CdMgSeTe (Pmn21)

This crystal was built from HgZnSeTe (Pmn21; itself made from HgTe by substitution) by replacing Zn by Mg, then replacing Hg by Cd.

VASP relaxed the cell in r2SCAN, with PBE PAW potentials (Mg, Se, Cd, Te), a 450 eV cutoff, Gaussian smearing of 0.02 eV. A copy was also relaxed with the hybrid HSE06 (VASP) and PBEsol (VASP).

Computing times, on virtual CPUs of a shared Intel Xeon server
Method | k-points | One run
r2SCAN (VASP) | 6×3×4 | not given
PBEsol (VASP) | 6×3×4 | not given
SCAN (GPAW) | 6×3×4 | 5.6 min on 4 CPUs
LMBJ (VASP) | 6×3×4 | not given
LC-ωPBE (VASP) | 3×2×3 | not given
HSE06 (VASP) | 4×2×3 | not given
One run is the wall time to compute the 8-atom cell from scratch, at fixed geometry with those k-points, plus any analysis of its bands, orbitals and charges, which differs between methods. Semilocal runs correct the energies, forces and stresses of HSE06 (VASP) for a coarse k-mesh, and a single run's time leaves them out.

Spin-orbit coupling is left out of the properties listed below, though the crystal holds Te. The HSE06 k-mesh is coarse, which can put its gap about 0.05 eV off.

data_CdMgSeTe
_symmetry_space_group_name_H-M 'Pmn21'
_symmetry_Int_Tables_number 31
_cell_length_a 4.431
_cell_length_b 8.89
_cell_length_c 6.21
_cell_angle_alpha 90
_cell_angle_beta 90
_cell_angle_gamma 90
loop_
_atom_site_label
_atom_site_fract_x
_atom_site_fract_y
_atom_site_fract_z
Mg1 0 0.6062 0.0213
Se1 0 0.3909 0.7419
Te1 0 0.8619 0.7581
Cd1 0 0.139 0.9787

At 0 K, PBEsol finds no imaginary vibration at the zone centre.

Band gap (eV): r2SCAN gives 1.59, HSE06 gives 1.90, PBEsol gives 1.03
Formation energy (eV/atom): r2SCAN gives −0.970, HSE06 gives −0.956, PBEsol gives −0.756
Volume per atom (Å³): r2SCAN gives 30.57, HSE06 gives 30.64, PBEsol gives 30.09
Bulk modulus (GPa): r2SCAN gives 44, PBEsol gives 43
Harmonic-mean electron mass (m_e): r2SCAN gives 0.159, HSE06 gives 0.155, PBEsol gives 0.122

In r2SCAN the gap is indirect; the valence edge is mainly Te p; the conduction edge is mainly Cd s, Te s and Se s. LC-ωPBE typically makes a semiconductor's gap 4.5 eV too wide. The hybrid LC-ωPBE in the program VASP disagrees on the band gap, giving 6.58 eV.